Relaxed structures: CdZnS2

In CdZnS2, every S atom was replaced by O, Se or Te. Each began in the structure of CdZnS2, and the atoms and the lattice relaxed within its symmetry.

CdZnO2 (R3m), relaxed in PBEsol (VASP):
{"group": "R3m", "cell": {"a": 3.366, "c": 17.022}, "sites": [["Cd", "3a", 0, 0, 0.9966], ["O", "3a", 0, 0, 0.3859], ["O", "3a", 0, 0, 0.8678], ["Zn", "3a", 0, 0, 0.4997]]}

CdZnO2 (R3m), relaxed in LDA (GPAW):
{"group": "R3m", "cell": {"a": 3.297, "c": 16.781}, "sites": [["Cd", "3a", 0, 0, 0.0039], ["O", "3a", 0, 0, 0.1321], ["O", "3a", 0, 0, 0.6136], ["Zn", "3a", 0, 0, 0.5004]]}

CdZnTe2 (R3m), relaxed in LDA (GPAW):
{"group": "R3m", "cell": {"a": 4.364, "c": 21.529}, "sites": [["Cd", "3a", 0, 0, 0.9983], ["Te", "3a", 0, 0, 0.3805], ["Te", "3a", 0, 0, 0.8704], ["Zn", "3a", 0, 0, 0.5007]]}

CdZnSe2 (R3m), held on the lattice of CdZnS2, relaxed in PBEsol (VASP):
{"group": "R3m", "cell": {"a": 3.944, "c": 19.564}, "sites": [["Cd", "3a", 0, 0, 0.0034], ["Se", "3a", 0, 0, 0.1313], ["Se", "3a", 0, 0, 0.6173], ["Zn", "3a", 0, 0, 0.498]]}

CdZnSe2 (R3m), held on the lattice of CdZnS2, relaxed in LDA (GPAW):
{"group": "R3m", "cell": {"a": 3.887, "c": 19.298}, "sites": [["Cd", "3a", 0, 0, 0.0035], ["Se", "3a", 0, 0, 0.1313], ["Se", "3a", 0, 0, 0.6172], ["Zn", "3a", 0, 0, 0.498]]}
